Relaxed structures: Ge4SSeTe2

The Se and Te atoms of Ge4SSeTe2 were arranged in different patterns on the sites that they share. All patterns used one cell of 16 atoms with 6 of these sites, and the atoms and the lattice relaxed.

Ge4SSeTe2 (Pm), Pm order with 33% unlike pairs, relaxed in rev-vdW-DF2 (Quantum ESPRESSO):
{"group": "Pm", "cell": {"a": 4.468, "b": 4.015, "c": 11.276, "beta": 92.74}, "sites": [["Ge", "1a", 0.099, 0, 0.8498], ["Ge", "1a", 0.369, 0, 0.3923], ["Ge", "1b", 0.659, 0.5, 0.6103], ["Ge", "1b", 0.8876, 0.5, 0.1405], ["S", "1a", 0.0049, 0, 0.6372], ["Se", "1b", 0.9888, 0.5, 0.3677], ["Te", "1a", 0.4614, 0, 0.1493], ["Te", "1b", 0.5304, 0.5, 0.853]]}

Ge4SSeTe2 (Pm), Pm order with 17% unlike pairs, relaxed in rev-vdW-DF2 (Quantum ESPRESSO):
{"group": "Pm", "cell": {"a": 4.516, "b": 3.997, "c": 11.105, "beta": 90.48}, "sites": [["Ge", "1a", 0.0978, 0, 0.8644], ["Ge", "1a", 0.4175, 0, 0.391], ["Ge", "1b", 0.6311, 0.5, 0.6252], ["Ge", "1b", 0.9094, 0.5, 0.1132], ["S", "1a", 0.9747, 0, 0.6518], ["Se", "1b", 0.478, 0.5, 0.8491], ["Te", "1a", 0.4925, 0, 0.1431], ["Te", "1b", 0.999, 0.5, 0.3623]]}
